Relaxed structures: HZn2AsO5

In HZn2AsO5, one As atom in 4 was replaced by Si or Ge. All runs used one cell of 36 atoms, in which the atoms and the lattice relaxed.

Si substituting for As in HZn2AsO5 (P-1), 1 in 4, spin-polarized, relaxed in PBEsol:
36
Lattice="4.1029 -1.4693 -6.291 1.2592 -4.346 6.2604 -5.7939 -5.7175 -0.1851" pbc="T T T"
O 1.31 -3.198 -4.298
O -1.223 -7.876 -3.256
O -0.642 -5.02 -3.316
Zn 1.316 -5.049 -3.194
Zn 2.597 -2.229 -3.115
O 2.649 -4.049 -2.188
O 1.319 -6.833 -1.985
As -1.491 -4.729 -1.852
O 1.507 -1.091 -1.887
Si 4.084 -4.754 -1.814
H -3.651 -6.556 -1.354
Zn -0.405 -7.609 -1.326
H 1.99 -6.573 -1.293
Zn -0.267 -1.745 -1.198
O -0.824 -9.511 -1.01
O -1.763 -6.187 -1.035
O 3.79 -6.16 -1.035
O -0.58 -3.697 -0.843
O 0.123 -7.83 0.647
O -4.218 -5.303 0.727
O 1.336 -5.352 0.813
O 0.309 -2.021 0.782
Zn -0.268 -9.764 0.931
H -2.371 -4.924 1.071
H 3.215 -5.026 1.158
Zn -0.006 -3.949 1.195
As 1.071 -6.809 1.629
As -4.501 -6.746 1.569
O -1.947 -10.506 1.702
O -1.739 -4.705 1.803
O -3.006 -7.496 1.898
Zn -3.06 -9.391 2.96
Zn -1.727 -6.47 3.026
O 0.228 -6.514 3.092
O 0.811 -3.566 3.075
O -1.737 -8.355 4.04
